Computed properties of CuGe4 (P3121)

This crystal was derived from RhGe4 (P3121) by replacing Rh by Ru, then replacing Ru by Cu.

Method
We optimised the atoms and lattice with plane-wave r2SCAN, keeping the symmetry. For comparison we relaxed it with the hybrid HSE06, PBEsol and the machine-learned potential SevenNet-0.

Computing times, on virtual CPUs of a shared AMD EPYC server
Method | k-points | One run
r2SCAN | 6×6×4 | 2.3 min on 1 CPU
PBEsol | 6×6×4 | 94 s on 1 CPU
r2SCAN+rVV10 | 6×6×4 | 58 s on 2 CPUs
HSE06 | 6×6×4 | 1.7 min on 16 CPUs
SevenNet-0 | n/a | under 1 s on 1 CPU
One run is the wall time to compute the 15-atom cell from scratch, at fixed geometry with those k-points, plus any analysis of its bands, orbitals and charges, which differs between methods.

r2SCAN: This metal's shear constants change too much with the k-mesh or smearing to give. HSE06 tends to make a metal's bands too wide and its moments too large, so a GGA is often nearer to measurement. The density of states is a broadened average over interpolated bands, and can be 20% or more from the value at the Fermi level itself.

Structure
data_CuGe4
_symmetry_space_group_name_H-M 'P3121'
_symmetry_Int_Tables_number 152
_cell_length_a 6.142
_cell_length_b 6.142
_cell_length_c 8.26
_cell_angle_alpha 90
_cell_angle_beta 90
_cell_angle_gamma 120
loop_
_atom_site_label
_atom_site_fract_x
_atom_site_fract_y
_atom_site_fract_z
Ge1 0 0.0666 0.1667
Ge2 0 0.5887 0.1667
Ge3 0.4931 0.2377 0.0563
Cu1 0.3045 0 0.3333

Properties
Property | r2SCAN | HSE06 | PBEsol | SevenNet-0
Formation energy (eV/atom) | 0.321 | 0.295 | 0.151 | 0.150
Volume per atom (Å³) | 17.99 | 18.01 | 17.45 | 18.13
Bulk modulus (GPa) | 69 | n/a | 78 | 70
Density of states within 0.4 eV of E_F (states/eV per atom) | 0.39 | 0.35 | 0.41 | n/a
Highest phonon at Γ (cm⁻¹) | n/a | n/a | 199 | 197

It has no band gap in r2SCAN. It has none in HSE06 either.

Stability
At 0 K, PBEsol finds no imaginary vibration at the zone centre. In r2SCAN it is unstable against its elements.